Relaxed structures: WMoC

Films of WMoC with (11-20) faces were cut to different thicknesses. Each has the bulk's composition, and bare surfaces. The in-plane lattice was held at the bulk's, and all atoms relaxed.

The (11-20) surface of WMoC (P3m1), 4.5 Å film, relaxed in PBEsol:
9
Lattice="4.6352 0 0 0 5.2513 0 0 0 16.0319" pbc="T T F"
C 2.345 2.626 6.412
Mo 1.121 4.238 6.661
W 3.52 1.005 6.751
Mo 1.103 1.778 8.016
W 3.543 3.522 8.016
C 2.24 5.22 8.016
W 3.52 1.005 9.28
Mo 1.121 4.238 9.371
C 2.345 2.626 9.62

The (11-20) surface of WMoC (P3m1), 6.1 Å film, relaxed in PBEsol:
12
Lattice="4.6352 0 0 0 5.2513 0 0 0 17.5478" pbc="T T F"
C 2.346 2.614 6.397
W 3.54 1.02 6.725
Mo 1.119 4.225 6.695
C 2.306 0.007 7.993
Mo 1.089 1.755 7.976
W 3.506 3.506 7.971
W 3.506 0.88 9.577
C 2.306 2.633 9.554
Mo 1.089 4.381 9.572
W 3.54 3.646 10.822
Mo 1.119 1.599 10.853
C 2.346 5.24 11.151

The (11-20) surface of WMoC (P3m1), 7.6 Å film, relaxed in PBEsol:
15
Lattice="4.6352 0 0 0 5.2513 0 0 0 19.0637" pbc="T T F"
C 2.35 2.614 6.427
Mo 1.089 4.203 6.713
W 3.575 1.039 6.756
C 2.295 0 7.959
Mo 1.09 1.742 7.985
W 3.517 3.522 7.986
W 3.451 0.894 9.532
C 2.314 2.639 9.532
Mo 1.165 4.361 9.532
C 2.295 0 11.104
Mo 1.09 1.742 11.079
W 3.517 3.522 11.078
W 3.575 1.039 12.308
Mo 1.089 4.203 12.351
C 2.35 2.614 12.637
